Relaxed structures: MnTiO3

In MnTiO3, one Mn atom in 8 was replaced by Mg or Ni. All runs used one cell of 40 atoms, in which the atoms and the lattice relaxed.

Mg substituting for Mn in MnTiO3 (R3c), 1 in 8, spin-polarized, relaxed in PBEsol (VASP):
{"group": "R3", "cell": {"a": 10.205, "c": 13.798}, "sites": [["Mg", "3a", 0, 0, 0.7858], ["Mn", "3a", 0, 0, 0.2833], ["Mn", "9b", 0.0003, 0.5001, 0.7839], ["Mn", "9b", 0.166, 0.3338, 0.6164], ["O", "9b", 0.0055, 0.8177, 0.729], ["O", "9b", 0.0058, 0.1892, 0.2281], ["O", "9b", 0.0058, 0.3172, 0.7281], ["O", "9b", 0.0068, 0.6895, 0.2286], ["O", "9b", 0.0163, 0.8554, 0.3949], ["O", "9b", 0.0179, 0.16, 0.8937], ["O", "9b", 0.1726, 0.0224, 0.5616], ["O", "9b", 0.1729, 0.1504, 0.0612], ["Ti", "3a", 0, 0, 0.4978], ["Ti", "3a", 0, 0, 0.9976], ["Ti", "9b", 0.1658, 0.8324, 0.8312], ["Ti", "9b", 0.1668, 0.8324, 0.3322]]}

Ni substituting for Mn in MnTiO3 (R3c), 1 in 8, spin-polarized, relaxed in PBEsol (VASP):
{"group": "R3", "cell": {"a": 10.159, "c": 13.839}, "sites": [["Mn", "3a", 0, 0, 0.2828], ["Mn", "9b", 0.0004, 0.5008, 0.7843], ["Mn", "9b", 0.0028, 0.5019, 0.2853], ["Ni", "3a", 0, 0, 0.7951], ["O", "9b", 0.0047, 0.1889, 0.2273], ["O", "9b", 0.0053, 0.6875, 0.2283], ["O", "9b", 0.0062, 0.8221, 0.7282], ["O", "9b", 0.0064, 0.3185, 0.7275], ["O", "9b", 0.0106, 0.1579, 0.8946], ["O", "9b", 0.0164, 0.8549, 0.3939], ["O", "9b", 0.1732, 0.0222, 0.5604], ["O", "9b", 0.1738, 0.1515, 0.0612], ["Ti", "3a", 0, 0, 0.4963], ["Ti", "3a", 0, 0, 0.9979], ["Ti", "9b", 0.0038, 0.5015, 0.4971], ["Ti", "9b", 0.1679, 0.3361, 0.3313]]}
